Computed properties of PdNiGeSi (Pmc21)

The starting structure is that of NiSi (Pnma), with 1/2 of the Si replaced by Ge and 1/2 of the Ni replaced by Pd in one ordered arrangement.

Method
PBE: plane-wave DFT (Quantum ESPRESSO), gave the structure
PET-OMat-S: machine-learned potential, relaxed for itself

Computing times, on virtual CPUs of a shared server
Method | k-points | One run
PBE (Quantum ESPRESSO) | 12×7×7 | 2 min on 8 CPUs
PET-OMat-S | n/a | under 1 s on 1 CPU
One run is the wall time to compute the 8-atom cell from scratch, at fixed geometry with those k-points, plus any analysis of its bands, orbitals and charges, which differs between methods.

The density of states is a broadened average over interpolated bands, and can be 20% or more from the value at the Fermi level itself. The properties listed below are for a state with no moment on Ni.

Structure
{"space_group": "Pmc21 (No. 26)", "abc_angstrom": [3.469, 6.062, 5.48], "angles": [90, 90, 90], "sites": [["Si", "2b", 0.5, 0.1431, 0.811], ["Ni", "2a", 0, 0.0517, 0.5063], ["Ge", "2a", 0, 0.3112, 0.177], ["Pd", "2b", 0.5, 0.5741, 0.0057]]}

Stability
At 0 K, PET-OMat-S finds no imaginary vibration in a supercell of 16 atoms.

Properties
Property | PBE | PET-OMat-S
Formation energy (eV/atom) | −0.411 | −0.400
Volume per atom (Å³) | 14.40 | 14.37
Bulk modulus (GPa) | n/a | 138
Density of states at E_F (states/eV per atom) | 0.30 | n/a

It has no band gap in PBE.